Crystal record: Cd2Sc3InO8 (R-3m)

This crystal was built from CdIn2O4 (Fd-3m) by replacing 75% of the In by Sc in an ordered pattern.

Method
Structure relaxed by r2SCAN in our DFT code. Also run on that structure: the hybrid HSE06 (our DFT code). Relaxed separately: PBEsol (our DFT code).

Computing times, on virtual CPUs of a shared AMD EPYC server
Method | k-points | One run
r2SCAN (our DFT code) | 5×5×5 | 40 s on 1 CPU
PBEsol (our DFT code) | 5×5×5 | 27 s on 1 CPU
v2-sregTM (VASP) | 5×5×5 | not given
CAM-B3LYP (VASP) | 3×3×3 | not given
HSE06 (our DFT code) | 3×3×3 | 52 s on 1 CPU
One run is the wall time to compute the 14-atom cell from scratch, at fixed geometry with those k-points, plus any analysis of its bands, orbitals and charges, which differs between methods.

Structure
The crystal is trigonal (R-3m). Its primitive cell in POSCAR format:
Cd2Sc3InO8
1.0
0 4.5202 4.5202
4.5326 -0.0124 4.5326
4.5202 4.5202 0
O Cd Sc In
8 2 3 1
Direct
0.8855 0.8971 0.8855
0.3645 0.3529 0.3645
0.918 0.3529 0.3645
0.332 0.8971 0.8855
0.8855 0.8971 0.332
0.3645 0.3529 0.918
0.359 0.923 0.359
0.891 0.327 0.891
0.7512 0.7465 0.7512
0.4988 0.5035 0.4988
0.125 0.125 0.125
0.625 0.125 0.125
0.125 0.125 0.625
0.125 0.625 0.125

Stability
At 0 K, r2SCAN finds no imaginary vibration at the zone centre. Its r2SCAN energy of mixing from CdIn2O4 and CdSc2O4 in the Fd-3m structure is +17 meV/atom.

Properties
Band gap (eV): r2SCAN gives 3.01, HSE06 gives 3.99, PBEsol gives 2.44
Formation energy (eV/atom): r2SCAN gives −2.750, PBEsol gives −2.536
Volume per atom (Å³): r2SCAN gives 13.25, PBEsol gives 13.10
Mean static permittivity: r2SCAN gives 13.9, PBEsol gives 15.0
Bulk modulus (GPa): PBEsol gives 149

In r2SCAN the valence edge is mainly O p. CAM-B3LYP typically makes a semiconductor's gap 2.5 eV too wide. The hybrid CAM-B3LYP in the program VASP disagrees on the band gap, giving 7.11 eV.